Computed properties of GeTaSi2C3Sn (Cm)

GeTaSi2C3Sn was modelled from GeSi3C3Sn (Cm; itself made from SiC by substitution) by replacing 33.3% of the Si by Pb in an ordered pattern, then replacing Pb by Ta.

How was it computed?
The geometry is from r2SCAN (our DFT code, 500 eV cutoff) under symmetry constraints. Values from the hybrid HSE06 (our DFT code) and PBEsol (our DFT code) follow a separate relaxation.

Computing times, on virtual CPUs of a shared AMD EPYC server
Method | k-points | One run
r2SCAN (our DFT code) | 9×9×8 | 3.2 min on 1 CPU
PBEsol (our DFT code) | 9×9×8 | 1.8 min on 1 CPU
r2SCAN-L (VASP) | 9×9×8 | not given
r2SCAN+SOC (our DFT code) | 9×9×8 | 2.5 min on 4 CPUs
HSE12s (our DFT code) | 7×7×7 | 2.9 min on 6 CPUs
HSE06 (our DFT code) | 7×7×7 | 2.2 min on 4 CPUs
One run is the wall time to compute the 8-atom cell from scratch, at fixed geometry with those k-points, plus any analysis of its bands, orbitals and charges, which differs between methods.

An atom moved by 0.8 Å as the cell relaxed, so its bonds may not be those that it was built with. The cell's proportions changed by 36% as it relaxed. The formation energy's elemental references include diamond-cubic C. HSE06 tends to make a metal's bands too wide and its moments too large, so a GGA is often nearer to measurement. The density of states is a broadened average over interpolated bands, and can be 20% or more from the value at the Fermi level itself.

What does the calculation predict?
Property | r2SCAN | HSE06 | PBEsol
Formation energy (eV/atom) | 0.338 | 0.399 | 0.377
Volume per atom (Å³) | 15.24 | 15.17 | 15.12
Bulk modulus (GPa) | n/a | n/a | 139
Density of states at E_F (states/eV per atom) | 0.35 | 0.28 | 0.35
Shear modulus (GPa) | n/a | n/a | 49
Debye temperature from elasticity (K) | n/a | n/a | 375

It has no band gap in r2SCAN. It has none in HSE12s or HSE06 either.

What is known of its stability?
At 0 K, r2SCAN finds no imaginary vibration at the zone centre. In r2SCAN it is unstable against its elements.

Where are the atoms?
The crystal is monoclinic (Cm). Its primitive cell in POSCAR format:
GeTaSi2C3Sn
1.0
3.0748 -3.5139 -0.334
3.0748 3.5139 -0.334
-3.5711 0 6.0309
C Ta Si Ge Sn
3 1 2 1 1
Direct
0.565 0.565 0.9097
0.776 0.222 0.5369
0.222 0.776 0.5369
0.8363 0.8363 0.2917
0.6018 0.1609 0.7241
0.1609 0.6018 0.7241
0.9257 0.9257 0.9438
0.4122 0.4122 0.333